Relaxed structures: Ga7Te10

In Ga7Te10, one Te atom in 20 (site 2 of 5) was replaced by Mo or Ag. All runs used one cell of 34 atoms, in which the atoms and the lattice relaxed.

Ga7Te10 (R32), relaxed in r2SCAN+D3(BJ):
{"group": "R32", "cell": {"a": 14.395, "c": 17.889}, "sites": [["Ga", "6c", 0, 0, 0.069], ["Ga", "18f", 0.0044, 0.4165, 0.7489], ["Ga", "18f", 0.0788, 0.1929, 0.2692], ["Te", "6c", 0, 0, 0.3318], ["Te", "9d", 0, 0.5871, 0], ["Te", "9e", 0, 0.1722, 0.5], ["Te", "18f", 0.0318, 0.4665, 0.3951], ["Te", "18f", 0.0536, 0.8625, 0.1278]]}

Mo substituting for Te (site 2 of 5) in Ga7Te10 (R32), 1 in 20, spin-polarized, relaxed in r2SCAN:
{"group": "C2", "cell": {"a": 14.614, "b": 14.249, "c": 10.39, "beta": 90.63}, "sites": [["Ga", "4c", 0.0433, 0.7924, 0.3378], ["Ga", "4c", 0.044, 0.2895, 0.8461], ["Ga", "4c", 0.0693, 0.9953, 0.9327], ["Ga", "4c", 0.1163, 0.4988, 0.0696], ["Ga", "4c", 0.214, 0.8594, 0.6154], ["Ga", "4c", 0.2312, 0.1467, 0.6576], ["Ga", "4c", 0.2424, 0.915, 0.2402], ["Mo", "2a", 0, 0.6342, 0], ["Te", "2b", 0, 0.6654, 0.5], ["Te", "4c", 0.0605, 0.1203, 0.7405], ["Te", "4c", 0.0896, 0.4174, 0.6848], ["Te", "4c", 0.0988, 0.8282, 0.815], ["Te", "4c", 0.1217, 0.947, 0.4285], ["Te", "4c", 0.1268, 0.3076, 0.0728], ["Te", "4c", 0.168, 0.4943, 0.3273], ["Te", "4c", 0.171, 0.7446, 0.1685], ["Te", "4c", 0.2036, 0.203, 0.4232], ["Te", "4c", 0.2211, 0.0407, 0.0597]]}

Mo substituting for Te (site 2 of 5) in Ga7Te10 (R32), 1 in 20, spin-polarized, relaxed in PBEsol:
{"group": "C2", "cell": {"a": 14.265, "b": 13.809, "c": 10.193, "beta": 91.16}, "sites": [["Ga", "4c", 0.0397, 0.2891, 0.8404], ["Ga", "4c", 0.0443, 0.7863, 0.3388], ["Ga", "4c", 0.071, 0.994, 0.9351], ["Ga", "4c", 0.107, 0.5119, 0.0583], ["Ga", "4c", 0.2159, 0.8534, 0.6249], ["Ga", "4c", 0.2285, 0.1442, 0.6557], ["Ga", "4c", 0.2445, 0.9189, 0.2466], ["Mo", "2a", 0, 0.6633, 0], ["Te", "2b", 0, 0.6523, 0.5], ["Te", "4c", 0.054, 0.1146, 0.7329], ["Te", "4c", 0.0834, 0.4203, 0.6729], ["Te", "4c", 0.0971, 0.8165, 0.8289], ["Te", "4c", 0.1193, 0.9466, 0.4375], ["Te", "4c", 0.1307, 0.3147, 0.066], ["Te", "4c", 0.1626, 0.4925, 0.322], ["Te", "4c", 0.1736, 0.7445, 0.163], ["Te", "4c", 0.1997, 0.1931, 0.4131], ["Te", "4c", 0.2227, 0.0516, 0.0652]]}

Mo substituting for Te (site 2 of 5) in Ga7Te10 (R32), 1 in 20, spin-polarized, relaxed in r2SCAN+D3(BJ):
{"group": "C2", "cell": {"a": 14.445, "b": 14.046, "c": 10.273, "beta": 90.89}, "sites": [["Ga", "4c", 0.0417, 0.2898, 0.8428], ["Ga", "4c", 0.044, 0.7896, 0.3377], ["Ga", "4c", 0.0698, 0.9945, 0.9337], ["Ga", "4c", 0.1141, 0.503, 0.0654], ["Ga", "4c", 0.2144, 0.8569, 0.6194], ["Ga", "4c", 0.2286, 0.146, 0.6557], ["Ga", "4c", 0.2439, 0.9174, 0.2443], ["Mo", "2a", 0, 0.6439, 0], ["Te", "2b", 0, 0.6604, 0.5], ["Te", "4c", 0.0568, 0.1182, 0.7374], ["Te", "4c", 0.0866, 0.4185, 0.6782], ["Te", "4c", 0.0985, 0.8235, 0.8202], ["Te", "4c", 0.1204, 0.9465, 0.4322], ["Te", "4c", 0.1285, 0.3096, 0.0695], ["Te", "4c", 0.1672, 0.4941, 0.3254], ["Te", "4c", 0.174, 0.7454, 0.168], ["Te", "4c", 0.2012, 0.1997, 0.418], ["Te", "4c", 0.2214, 0.0451, 0.0627]]}

Mo substituting for Te (site 2 of 5) in Ga7Te10 (R32), 1 in 20, spin-polarized, relaxed in HSE06:
{"group": "C2", "cell": {"a": 14.624, "b": 14.258, "c": 10.403, "beta": 90.6}, "sites": [["Ga", "4c", 0.0427, 0.793, 0.3383], ["Ga", "4c", 0.0448, 0.2889, 0.8468], ["Ga", "4c", 0.0696, 0.9953, 0.9319], ["Ga", "4c", 0.1149, 0.4983, 0.0706], ["Ga", "4c", 0.2147, 0.86, 0.6134], ["Ga", "4c", 0.2329, 0.1466, 0.6583], ["Ga", "4c", 0.2417, 0.9147, 0.2382], ["Mo", "2a", 0, 0.6356, 0], ["Te", "2b", 0, 0.6658, 0.5], ["Te", "4c", 0.0622, 0.1204, 0.7406], ["Te", "4c", 0.0907, 0.4167, 0.6863], ["Te", "4c", 0.0997, 0.8295, 0.8128], ["Te", "4c", 0.1219, 0.9473, 0.4272], ["Te", "4c", 0.1263, 0.3073, 0.0738], ["Te", "4c", 0.1669, 0.494, 0.3282], ["Te", "4c", 0.1693, 0.7443, 0.1679], ["Te", "4c", 0.2042, 0.203, 0.4248], ["Te", "4c", 0.2216, 0.0399, 0.0576]]}

Ag substituting for Te (site 2 of 5) in Ga7Te10 (R32), 1 in 20, relaxed in r2SCAN:
{"group": "C2", "cell": {"a": 14.845, "b": 14.408, "c": 10.411, "beta": 90.59}, "sites": [["Ag", "2a", 0, 0.4275, 0], ["Ga", "4c", 0.044, 0.2023, 0.666], ["Ga", "4c", 0.0463, 0.7087, 0.1528], ["Ga", "4c", 0.068, 0.9998, 0.0707], ["Ga", "4c", 0.1342, 0.5146, 0.9178], ["Ga", "4c", 0.2089, 0.1357, 0.3896], ["Ga", "4c", 0.2333, 0.8483, 0.3443], ["Ga", "4c", 0.2428, 0.0866, 0.7613], ["Te", "2b", 0, 0.326, 0.5], ["Te", "4c", 0.0638, 0.875, 0.2613], ["Te", "4c", 0.0917, 0.5778, 0.3078], ["Te", "4c", 0.097, 0.1638, 0.188], ["Te", "4c", 0.1214, 0.0489, 0.5761], ["Te", "4c", 0.1255, 0.7017, 0.924], ["Te", "4c", 0.1715, 0.5041, 0.6643], ["Te", "4c", 0.1753, 0.2525, 0.8297], ["Te", "4c", 0.2096, 0.7919, 0.5775], ["Te", "4c", 0.2183, 0.9619, 0.9432]]}

Ag substituting for Te (site 2 of 5) in Ga7Te10 (R32), 1 in 20, relaxed in PBEsol:
{"group": "C2", "cell": {"a": 14.507, "b": 14.015, "c": 10.197, "beta": 90.23}, "sites": [["Ag", "2a", 0, 0.6002, 0], ["Ga", "4c", 0.0429, 0.291, 0.8416], ["Ga", "4c", 0.0434, 0.7928, 0.3329], ["Ga", "4c", 0.0688, 0.9985, 0.9303], ["Ga", "4c", 0.129, 0.4942, 0.0744], ["Ga", "4c", 0.2109, 0.8597, 0.6167], ["Ga", "4c", 0.2309, 0.1494, 0.6538], ["Ga", "4c", 0.2449, 0.9166, 0.2433], ["Te", "2b", 0, 0.6635, 0.5], ["Te", "4c", 0.0579, 0.1203, 0.7307], ["Te", "4c", 0.0857, 0.4256, 0.682], ["Te", "4c", 0.1, 0.8275, 0.822], ["Te", "4c", 0.1189, 0.951, 0.4293], ["Te", "4c", 0.1297, 0.3017, 0.0716], ["Te", "4c", 0.1661, 0.4946, 0.3349], ["Te", "4c", 0.1769, 0.7467, 0.1651], ["Te", "4c", 0.2041, 0.2009, 0.4138], ["Te", "4c", 0.2189, 0.0477, 0.0618]]}

Ag substituting for Te (site 2 of 5) in Ga7Te10 (R32), 1 in 20, relaxed in r2SCAN+D3(BJ):
{"group": "C2", "cell": {"a": 14.631, "b": 14.175, "c": 10.278, "beta": 90.08}, "sites": [["Ag", "2a", 0, 0.591, 0], ["Ga", "4c", 0.0437, 0.2915, 0.8433], ["Ga", "4c", 0.0438, 0.7939, 0.3334], ["Ga", "4c", 0.0684, 0.9987, 0.9303], ["Ga", "4c", 0.1313, 0.4911, 0.0767], ["Ga", "4c", 0.21, 0.8612, 0.615], ["Ga", "4c", 0.2305, 0.1505, 0.6544], ["Ga", "4c", 0.2442, 0.9154, 0.2427], ["Te", "2b", 0, 0.6677, 0.5], ["Te", "4c", 0.0596, 0.1225, 0.7351], ["Te", "4c", 0.0881, 0.4232, 0.6846], ["Te", "4c", 0.0985, 0.8307, 0.8178], ["Te", "4c", 0.12, 0.9498, 0.4272], ["Te", "4c", 0.1276, 0.3012, 0.0726], ["Te", "4c", 0.17, 0.4957, 0.3337], ["Te", "4c", 0.1766, 0.7474, 0.1686], ["Te", "4c", 0.2055, 0.2046, 0.4175], ["Te", "4c", 0.2186, 0.0432, 0.0608]]}

Ag substituting for Te (site 2 of 5) in Ga7Te10 (R32), 1 in 20, relaxed in HSE06:
{"group": "C2", "cell": {"a": 14.911, "b": 14.466, "c": 10.438, "beta": 90.92}, "sites": [["Ag", "2a", 0, 0.4301, 0], ["Ga", "4c", 0.044, 0.2005, 0.6654], ["Ga", "4c", 0.0476, 0.7094, 0.1518], ["Ga", "4c", 0.0683, 0.9993, 0.0714], ["Ga", "4c", 0.1344, 0.5173, 0.9153], ["Ga", "4c", 0.2087, 0.1346, 0.392], ["Ga", "4c", 0.235, 0.848, 0.3445], ["Ga", "4c", 0.2424, 0.0867, 0.7629], ["Te", "2b", 0, 0.3238, 0.5], ["Te", "4c", 0.0664, 0.8745, 0.2606], ["Te", "4c", 0.0932, 0.5788, 0.3056], ["Te", "4c", 0.0965, 0.1617, 0.191], ["Te", "4c", 0.1219, 0.048, 0.5772], ["Te", "4c", 0.1243, 0.7036, 0.9228], ["Te", "4c", 0.1714, 0.5043, 0.6625], ["Te", "4c", 0.1752, 0.2518, 0.8285], ["Te", "4c", 0.2116, 0.7911, 0.5765], ["Te", "4c", 0.2186, 0.9635, 0.9455]]}
